Trigonal Zr10Ge7 from first principles

This crystal was derived from Zr10Sn7 (P-31m) by replacing Sn by Ge.

Structure relaxed by PBEsol in the program Quantum ESPRESSO. Relaxed separately: the machine-learned potential PET-OMat-S.

Computing times, on virtual CPUs of a shared server
Method | k-points | One run
PBEsol (Quantum ESPRESSO) | 4×4×6 | 3.1 min on 16 CPUs
PET-OMat-S | n/a | under 1 s on 1 CPU
One run is the wall time to compute the 17-atom cell from scratch, at fixed geometry with those k-points, plus any analysis of its bands, orbitals and charges, which differs between methods.

The density of states is a broadened average over interpolated bands, and can be 20% or more from the value at the Fermi level itself.

{"space_group": "P-31m (No. 162)", "abc_angstrom": [8.121, 8.121, 5.654], "angles": [90, 90, 120], "sites": [["Zr", "2d", 0.3333, 0.6667, 0.5], ["Zr", "2c", 0.3333, 0.6667, 0], ["Zr", "6k", 0, 0.2644, 0.2387], ["Ge", "6k", 0, 0.6119, 0.2537], ["Ge", "1b", 0, 0, 0.5]]}

Formation energy (eV/atom): PBEsol gives −0.898, PET-OMat-S gives −0.823
Volume per atom (Å³): PBEsol gives 18.99, PET-OMat-S gives 19.67
Bulk modulus (GPa): PET-OMat-S gives 115
Density of states within 0.4 eV of E_F (states/eV per atom): PBEsol gives 0.57

It has no band gap in PBEsol, and the states at the Fermi level are mainly Zr d.

At 0 K, PET-OMat-S finds no imaginary vibration in a supercell of 34 atoms.